Relaxed structures: Cd2Hg2SeTe3

Films of Cd2Hg2SeTe3 with (11-20) faces were cut to different thicknesses. Each has the bulk's composition, and bare surfaces. Indices refer to the conventional cell of the ordered crystal (R3m). The in-plane lattice was held at the bulk's, and all atoms relaxed.

Cd2Hg2SeTe3 (R3m), relaxed in PBE:
{"group": "R3m", "cell": {"a": 4.631, "c": 45.155}, "sites": [["Cd", "3a", 0, 0, 0.4987], ["Cd", "3a", 0, 0, 0.7468], ["Hg", "3a", 0, 0, 0.0036], ["Hg", "3a", 0, 0, 0.2508], ["Se", "3a", 0, 0, 0.6875], ["Te", "3a", 0, 0, 0.1873], ["Te", "3a", 0, 0, 0.4354], ["Te", "3a", 0, 0, 0.9398]]}

The (11-20) surface of Cd2Hg2SeTe3 (R3m), 4.6 Å film, relaxed in r2SCAN:
16
Lattice="15.125 0.0002 0 -1.388 7.8134 0 0 0 15.3157" pbc="T T F"
Te 11.837 3.548 6.219
Te 7.647 5.546 6.21
Te 3.47 7.605 6.207
Se 0.799 1.74 6.473
Hg 14.384 3.736 7.313
Hg 10.239 5.596 7.267
Cd 6.054 7.577 7.286
Cd 3.257 1.767 7.36
Hg 10.933 1.689 8.049
Cd 6.748 3.67 8.03
Cd 2.563 5.674 7.956
Hg 13.69 7.643 8.003
Se 0.105 5.647 8.842
Te 8.341 1.639 9.106
Te 4.164 3.698 9.108
Te 11.143 7.455 9.097

The (11-20) surface of Cd2Hg2SeTe3 (R3m), 4.6 Å film, relaxed in PBE:
16
Lattice="15.2874 0 0 -1.403 7.898 0 0 0 15.3157" pbc="T T F"
Te 11.965 3.589 6.214
Te 7.719 5.609 6.203
Te 3.502 7.68 6.198
Se 0.811 1.741 6.457
Hg 10.347 5.665 7.249
Cd 3.296 1.792 7.344
Hg 14.553 3.767 7.295
Cd 6.115 7.671 7.272
Cd 6.817 3.722 8.044
Cd 2.594 5.741 7.972
Hg 13.851 7.716 8.021
Hg 11.048 1.716 8.067
Se 0.109 5.69 8.859
Te 8.42 1.66 9.113
Te 4.204 3.731 9.118
Te 11.263 7.538 9.102

The (11-20) surface of Cd2Hg2SeTe3 (R3m), 6.9 Å film, relaxed in r2SCAN:
24
Lattice="15.125 0.0002 0 -1.388 7.8134 0 0 0 17.6313" pbc="T T F"
Te 11.789 3.43 6.295
Te 7.528 5.353 6.299
Te 3.329 7.29 6.303
Se 0.702 1.546 6.491
Cd 3.241 1.699 7.013
Hg 10.193 5.601 7.002
Cd 6.001 7.568 7.007
Hg 14.431 3.687 7.109
Hg 0.231 0.311 8.816
Te 8.371 1.643 8.816
Hg 11.246 2.278 8.816
Te 4.152 3.618 8.816
Cd 6.98 4.148 8.816
Se 0.06 5.586 8.816
Cd 2.704 6.098 8.816
Te 11.154 7.502 8.816
Hg 14.431 3.687 10.523
Cd 3.241 1.699 10.619
Hg 10.193 5.601 10.63
Cd 6.001 7.568 10.624
Se 0.702 1.546 11.14
Te 11.789 3.43 11.336
Te 7.528 5.353 11.332
Te 3.329 7.29 11.328

The (11-20) surface of Cd2Hg2SeTe3 (R3m), 6.9 Å film, relaxed in PBE:
24
Lattice="15.2874 0 0 -1.403 7.898 0 0 0 17.6313" pbc="T T F"
Te 11.918 3.465 6.278
Te 7.602 5.419 6.279
Te 3.366 7.374 6.284
Se 0.719 1.558 6.469
Cd 3.283 1.724 6.989
Hg 10.304 5.664 6.956
Cd 6.064 7.661 6.981
Hg 14.596 3.728 7.069
Hg 0.225 0.298 8.816
Te 8.447 1.667 8.816
Hg 11.349 2.27 8.816
Te 4.196 3.659 8.816
Cd 7.046 4.199 8.816
Se 0.064 5.636 8.816
Cd 2.734 6.163 8.816
Te 11.268 7.571 8.816
Cd 3.283 1.724 10.643
Hg 14.596 3.728 10.562
Cd 6.064 7.661 10.65
Hg 10.304 5.664 10.675
Se 0.719 1.558 11.162
Te 3.366 7.374 11.347
Te 11.918 3.465 11.353
Te 7.602 5.419 11.352

The (11-20) surface of Cd2Hg2SeTe3 (R3m), 9.3 Å film, relaxed in r2SCAN:
32
Lattice="15.125 0.0002 0 -1.388 7.8134 0 0 0 19.947" pbc="T T F"
Te 11.885 3.545 6.217
Te 3.307 7.374 6.215
Te 7.561 5.374 6.254
Se 0.71 1.676 6.513
Cd 5.94 7.485 7.105
Cd 3.225 1.689 7.219
Hg 10.179 5.556 7.178
Hg 14.419 3.741 7.398
Hg 11.128 1.845 8.249
Hg -1.304 7.747 8.33
Cd 6.937 4.038 8.64
Cd 2.627 6.029 8.581
Te 8.341 1.565 8.88
Te 4.126 3.622 8.986
Se 0.05 5.573 9.075
Te 11.119 7.37 9.057
Se 0.744 1.666 10.872
Te 11.813 3.464 10.89
Te 3.432 7.529 10.961
Te 7.647 5.472 11.067
Cd 7.631 0.132 11.307
Cd 3.321 2.122 11.366
Hg -0.61 3.84 11.617
Hg 10.434 5.751 11.698
Hg 13.725 7.647 12.549
Cd 2.531 5.596 12.728
Hg 10.873 1.649 12.769
Cd 6.634 3.578 12.842
Se 0.016 5.583 13.434
Te 8.255 1.467 13.693
Te 4.001 3.467 13.732
Te 11.191 7.452 13.73

The (11-20) surface of Cd2Hg2SeTe3 (R3m), 9.3 Å film, relaxed in PBE:
32
Lattice="15.2874 0 0 -1.403 7.898 0 0 0 19.947" pbc="T T F"
Te 11.998 3.551 6.188
Te 7.626 5.434 6.217
Te 3.359 7.46 6.183
Se 0.733 1.679 6.458
Hg 10.289 5.62 7.09
Cd 6.021 7.593 7.06
Cd 3.274 1.721 7.162
Hg 14.583 3.779 7.308
Hg 11.238 1.902 8.315
Hg -1.306 7.821 8.302
Cd 6.988 4.085 8.622
Cd 2.659 6.087 8.556
Te 8.413 1.592 8.879
Te 4.159 3.651 8.975
Se 0.054 5.613 9.024
Te 11.239 7.442 9.003
Se 0.756 1.664 10.922
Te 11.941 3.493 10.944
Te 3.457 7.6 10.972
Te 7.712 5.541 11.068
Cd 7.69 0.136 11.325
Cd 3.36 2.138 11.391
Hg -0.605 3.872 11.645
Hg 10.536 5.851 11.632
Hg 13.881 7.728 12.639
Cd 2.573 5.67 12.785
Hg 10.99 1.671 12.857
Cd 6.723 3.644 12.887
Se 0.031 5.628 13.489
Te 8.327 1.485 13.73
Te 4.06 3.511 13.764
Te 11.296 7.5 13.759

The (11-20) surface of Cd2Hg2SeTe3 (R3m), 11.6 Å film, relaxed in r2SCAN:
40
Lattice="15.125 0.0002 0 -1.388 7.8134 0 0 0 22.2626" pbc="T T F"
Te 11.841 3.426 6.282
Te 7.519 5.32 6.259
Te 3.283 7.251 6.279
Se 0.649 1.546 6.611
Hg 10.165 5.508 7.047
Cd 3.19 1.607 7.123
Cd 5.94 7.467 7.062
Hg 14.402 3.686 7.326
Hg 11.151 2.071 8.636
Cd 6.921 4.044 8.704
Cd 2.674 6.003 8.737
Hg 0.177 0.165 8.818
Te 8.32 1.572 8.81
Te 4.118 3.556 8.851
Te 11.122 7.398 8.857
Se 0.056 5.537 9.005
Cd 7.589 0.122 11.131
Se 0.737 1.553 11.131
Cd 3.356 2.061 11.131
Te 11.763 3.418 11.131
Hg -0.584 3.934 11.131
Te 7.558 5.43 11.131
Hg 10.36 5.886 11.131
Te 3.396 7.415 11.131
Se 0.056 5.537 13.257
Hg 0.177 0.165 13.445
Te 4.118 3.556 13.411
Te 11.122 7.398 13.406
Te 8.32 1.572 13.453
Cd 2.674 6.003 13.526
Hg 11.151 2.071 13.627
Cd 6.921 4.044 13.559
Hg 14.402 3.686 14.936
Cd 3.19 1.607 15.139
Hg 10.165 5.508 15.216
Cd 5.94 7.467 15.201
Se 0.649 1.546 15.652
Te 11.841 3.426 15.981
Te 7.519 5.32 16.003
Te 3.283 7.251 15.984

The (11-20) surface of Cd2Hg2SeTe3 (R3m), 11.6 Å film, relaxed in PBE:
40
Lattice="15.2874 0 0 -1.403 7.898 0 0 0 22.2626" pbc="T T F"
Te 11.965 3.463 6.235
Te 7.595 5.383 6.22
Te 3.327 7.336 6.239
Se 0.674 1.557 6.552
Hg 10.28 5.584 6.975
Cd 6.011 7.564 7.01
Cd 3.24 1.641 7.067
Hg 14.574 3.727 7.241
Hg 11.259 2.086 8.612
Cd 6.986 4.085 8.681
Cd 2.699 6.062 8.71
Hg 0.172 0.165 8.785
Te 8.4 1.59 8.796
Te 4.16 3.592 8.836
Te 11.235 7.476 8.831
Se 0.054 5.588 8.964
Cd 7.656 0.11 11.131
Se 0.743 1.563 11.131
Cd 3.388 2.067 11.131
Te 11.891 3.454 11.131
Hg -0.586 3.984 11.131
Te 7.633 5.486 11.131
Hg 10.465 5.94 11.131
Te 3.425 7.484 11.131
Se 0.054 5.588 13.299
Te 4.16 3.592 13.427
Te 11.235 7.476 13.431
Hg 0.172 0.165 13.478
Te 8.4 1.59 13.467
Cd 6.986 4.085 13.582
Cd 2.699 6.062 13.553
Hg 11.259 2.086 13.65
Hg 14.574 3.727 15.022
Cd 3.24 1.641 15.195
Hg 10.28 5.584 15.288
Cd 6.011 7.564 15.252
Se 0.674 1.557 15.711
Te 11.965 3.463 16.027
Te 7.595 5.383 16.042
Te 3.327 7.336 16.024
